Computed properties of Gd2Co2BC3 (P1)

This crystal was modelled from PrCoC2 (Cc) by replacing Pr by Gd, then replacing 25% of the C by B in an ordered pattern.

Structure relaxed by PBEsol in a DFT program. Relaxed separately: the machine-learned potential PET-OMat-S.

Computing times, on virtual CPUs of a shared AMD EPYC server
Method | k-points | One run
PBEsol | 10×10×5 | 3 min on 2 CPUs
r2SCAN | 10×10×5 | 5.2 min on 2 CPUs
PET-OMat-S | n/a | under 1 s on 1 CPU
One run is the wall time to compute the 8-atom cell from scratch, at fixed geometry with those k-points, plus any analysis of its bands, orbitals and charges, which differs between methods.

The formation energy's elemental references include diamond-cubic C. PBEsol: Without U the 4f levels lie too near the Fermi level. Bulk Gd2Co2BC3 was computed with parallel spins. At its relaxed geometry under PBEsol, the lower of two antiparallel starts ends within 15 meV per magnetic atom, so the true order is left open.

The crystal is triclinic (P1). Its primitive cell in extended XYZ format, in Å:
8
Lattice="2.5882 -2.5881 0.0246 2.6413 2.6413 0.0497 -1.406 0.0196 7.1446" pbc="T T T"
B 3.229 1.021 1.69
C 2.485 -0.913 5.237
C 2.56 0.367 0.529
C 1.912 -0.328 4.111
Co 1.89 -0.308 2.252
Co 1.16 0.374 5.787
Gd 2.575 -2.233 0.036
Gd 1.94 2.309 3.689

Property | Method and value
Formation energy (eV/atom) | PBEsol gives −0.405, PET-OMat-S gives −0.374
Spin moment per atom (μB) | PBEsol gives 1.71
Volume per atom (Å³) | PBEsol gives 12.24, PET-OMat-S gives 12.80
Bulk modulus (GPa) | PET-OMat-S gives 151

It has no band gap in PBEsol. The hybrid HSE06 in a DFT program has no result, as its electronic state failed the program's own checks.

At 0 K, PET-OMat-S finds no imaginary vibration in a supercell of 32 atoms. Its PBEsol energy of mixing from GdCoC2 and GdCoB2 in the Cc structure is −8 meV/atom.